Relaxed structures: Ti3Ta3V2C4

In Ti3Ta3V2C4, one Ta atom in 12 (site 2 of 3) was replaced by Mo or Hf. All runs used one cell of 48 atoms, in which the atoms and the lattice relaxed.

Ti3Ta3V2C4 (P3m1), spin-polarized, relaxed in r2SCAN:
{"group": "P3m1", "cell": {"a": 3.081, "c": 18.85}, "sites": [["C", "1b", "1/3", "2/3", 0.5719], ["C", "1b", "1/3", "2/3", 0.9273], ["C", "1c", "2/3", "1/3", 0.0681], ["C", "1c", "2/3", "1/3", 0.4308], ["Ta", "1a", 0, 0, 0.5014], ["Ta", "1a", 0, 0, 0.9975], ["Ta", "1b", "1/3", "2/3", 0.1343], ["Ti", "1b", "1/3", "2/3", 0.3697], ["Ti", "1c", "2/3", "1/3", 0.6332], ["Ti", "1c", "2/3", "1/3", 0.8656], ["V", "1a", 0, 0, 0.25], ["V", "1a", 0, 0, 0.7501]]}

Ti3Ta3V2C4 (P3m1), spin-polarized, relaxed in PBEsol:
{"group": "P3m1", "cell": {"a": 3.049, "c": 18.694}, "sites": [["C", "1b", "1/3", "2/3", 0.0691], ["C", "1b", "1/3", "2/3", 0.4296], ["C", "1c", "2/3", "1/3", 0.572], ["C", "1c", "2/3", "1/3", 0.9271], ["Ta", "1a", 0, 0, 0.5008], ["Ta", "1a", 0, 0, 0.9977], ["Ta", "1c", "2/3", "1/3", 0.1357], ["Ti", "1b", "1/3", "2/3", 0.6333], ["Ti", "1b", "1/3", "2/3", 0.8653], ["Ti", "1c", "2/3", "1/3", 0.3683], ["V", "1a", 0, 0, 0.2513], ["V", "1a", 0, 0, 0.7496]]}

Mo substituting for Ta (site 2 of 3) in Ti3Ta3V2C4 (P3m1), 1 in 12, spin-polarized, relaxed in r2SCAN:
{"group": "P3m1", "cell": {"a": 6.158, "c": 18.84}, "sites": [["C", "1b", "1/3", "2/3", 0.0727], ["C", "1b", "1/3", "2/3", 0.4283], ["C", "1c", "2/3", "1/3", 0.5688], ["C", "1c", "2/3", "1/3", 0.9319], ["C", "3d", 0.1663, 0.3326, 0.5688], ["C", "3d", 0.1667, 0.3334, 0.9319], ["C", "3d", 0.3325, 0.1663, 0.4283], ["C", "3d", 0.3332, 0.1666, 0.0727], ["Mo", "1a", 0, 0, 0.4985], ["Ta", "1a", 0, 0, 0.0026], ["Ta", "1b", "1/3", "2/3", 0.8655], ["Ta", "3d", 0.0001, 0.5, 0.0026], ["Ta", "3d", 0.0001, 0.5, 0.4985], ["Ta", "3d", 0.3333, 0.1666, 0.8657], ["Ti", "1b", "1/3", "2/3", 0.6286], ["Ti", "1c", "2/3", "1/3", 0.1344], ["Ti", "1c", "2/3", "1/3", 0.3687], ["Ti", "3d", 0.1659, 0.3317, 0.3677], ["Ti", "3d", 0.1667, 0.3334, 0.1347], ["Ti", "3d", 0.3318, 0.1659, 0.6291], ["V", "1a", 0, 0, 0.2503], ["V", "1a", 0, 0, 0.7496], ["V", "3d", 0.5005, 0.001, 0.7501], ["V", "3d", 0.5009, 0.0018, 0.2499]]}

Mo substituting for Ta (site 2 of 3) in Ti3Ta3V2C4 (P3m1), 1 in 12, spin-polarized, relaxed in PBEsol:
{"group": "P3m1", "cell": {"a": 6.091, "c": 18.695}, "sites": [["C", "1b", "1/3", "2/3", 0.0732], ["C", "1b", "1/3", "2/3", 0.4282], ["C", "1c", "2/3", "1/3", 0.5699], ["C", "1c", "2/3", "1/3", 0.9309], ["C", "3d", 0.1659, 0.3318, 0.5696], ["C", "3d", 0.1666, 0.3332, 0.931], ["C", "3d", 0.3319, 0.1659, 0.4285], ["C", "3d", 0.3333, 0.1666, 0.0731], ["Mo", "1a", 0, 0, 0.4991], ["Ta", "1a", 0, 0, 0.0024], ["Ta", "1b", "1/3", "2/3", 0.8645], ["Ta", "3d", 0.3333, 0.1667, 0.8643], ["Ta", "3d", 0.5, 0, 0.499], ["Ta", "3d", 0.5, 0, 0.0024], ["Ti", "1b", "1/3", "2/3", 0.6295], ["Ti", "1c", "2/3", "1/3", 0.1348], ["Ti", "1c", "2/3", "1/3", 0.3686], ["Ti", "3d", 0.166, 0.332, 0.3676], ["Ti", "3d", 0.1667, 0.3334, 0.1349], ["Ti", "3d", 0.3321, 0.166, 0.6306], ["V", "1a", 0, 0, 0.2511], ["V", "1a", 0, 0, 0.7479], ["V", "3d", 0.0013, 0.5007, 0.7482], ["V", "3d", 0.5005, 0.001, 0.2507]]}

Hf substituting for Ta (site 2 of 3) in Ti3Ta3V2C4 (P3m1), 1 in 12, spin-polarized, relaxed in r2SCAN:
{"group": "P3m1", "cell": {"a": 6.176, "c": 18.896}, "sites": [["C", "1b", "1/3", "2/3", 0.0722], ["C", "1b", "1/3", "2/3", 0.4282], ["C", "1c", "2/3", "1/3", 0.5694], ["C", "1c", "2/3", "1/3", 0.932], ["C", "3d", 0.1667, 0.3334, 0.932], ["C", "3d", 0.169, 0.3379, 0.5704], ["C", "3d", 0.3334, 0.1667, 0.0723], ["C", "3d", 0.338, 0.169, 0.427], ["Hf", "1a", 0, 0, 0.4987], ["Ta", "1a", 0, 0, 0.0023], ["Ta", "1b", "1/3", "2/3", 0.8661], ["Ta", "3d", 0, 0.5, 0.0023], ["Ta", "3d", 0, 0.5, 0.4988], ["Ta", "3d", 0.3333, 0.1667, 0.8662], ["Ti", "1b", "1/3", "2/3", 0.6317], ["Ti", "1c", "2/3", "1/3", 0.1337], ["Ti", "1c", "2/3", "1/3", 0.3658], ["Ti", "3d", 0.1666, 0.3332, 0.1337], ["Ti", "3d", 0.167, 0.334, 0.367], ["Ti", "3d", 0.3341, 0.167, 0.6304], ["V", "1a", 0, 0, 0.2489], ["V", "1a", 0, 0, 0.7509], ["V", "3d", 0.0013, 0.5007, 0.2489], ["V", "3d", 0.5006, 0.0012, 0.7509]]}

Hf substituting for Ta (site 2 of 3) in Ti3Ta3V2C4 (P3m1), 1 in 12, spin-polarized, relaxed in PBEsol:
{"group": "P3m1", "cell": {"a": 6.108, "c": 18.728}, "sites": [["C", "1b", "1/3", "2/3", 0.0727], ["C", "1b", "1/3", "2/3", 0.4279], ["C", "1c", "2/3", "1/3", 0.5704], ["C", "1c", "2/3", "1/3", 0.9311], ["C", "3d", 0.1667, 0.3335, 0.9311], ["C", "3d", 0.1689, 0.3378, 0.5714], ["C", "3d", 0.3335, 0.1668, 0.0728], ["C", "3d", 0.3379, 0.169, 0.4267], ["Hf", "1a", 0, 0, 0.4991], ["Ta", "1a", 0, 0, 0.0023], ["Ta", "1b", "1/3", "2/3", 0.8647], ["Ta", "3d", 0.3333, 0.1667, 0.8649], ["Ta", "3d", 0.5, 0, 0.4991], ["Ta", "3d", 0.5, 0.0001, 0.0023], ["Ti", "1b", "1/3", "2/3", 0.6334], ["Ti", "1c", "2/3", "1/3", 0.1346], ["Ti", "1c", "2/3", "1/3", 0.3646], ["Ti", "3d", 0.1666, 0.3333, 0.1341], ["Ti", "3d", 0.167, 0.334, 0.3664], ["Ti", "3d", 0.3339, 0.167, 0.6318], ["V", "1a", 0, 0, 0.25], ["V", "1a", 0, 0, 0.7492], ["V", "3d", 0.0052, 0.5026, 0.25], ["V", "3d", 0.501, 0.0021, 0.7492]]}
